Trigonal InGaSbAs3 from first principles

InGaSbAs3 was built from InGaAlAs3 (P3m1; itself made from InAs by substitution) by replacing Al by Sb.

How was it computed?
PBE: plane-wave DFT (our DFT code), gave the structure

Computing times, on virtual CPUs of a shared Intel Xeon (Granite Rapids) server
Method | k-points | One run
PBE (our DFT code) | 10×10×4 | 1.7 min on 1 CPU
r2SCAN+D3(BJ) (GPAW) | 10×10×4 | not given
HSE06 (our DFT code) | 5×5×2 | 2.5 min on 2 CPUs
One run is the wall time to compute the 6-atom cell from scratch, at fixed geometry with those k-points, plus any analysis of its bands, orbitals and charges, which differs between methods.

The density of states is a broadened average over interpolated bands, and can be 20% or more from the value at the Fermi level itself. PBE: This metal's shear constants change too much with the k-mesh or smearing to give.

Where are the atoms?
Trigonal, P3m1 (No. 156), with a = 4.599 Å, c = 9.387 Å
Sb 1b (1/3, 2/3, 0.375)
Ga 1c (2/3, 1/3, 0.088)
As 1a (0, 0, 0.027), 1c (2/3, 1/3, 0.359), 1b (1/3, 2/3, 0.660)
In 1a (0, 0, 0.741)

What does the calculation predict?
Property | PBE
Formation energy (eV/atom) | −0.017
Volume per atom (Å³) | 28.66
Density of states at E_F (states/eV per atom) | 0.18
Highest phonon at Γ (cm⁻¹) | 221

It has no band gap in PBE. The machine-learned potential SevenNet-l3i5 has no result, as it relaxes the crystal to another structure.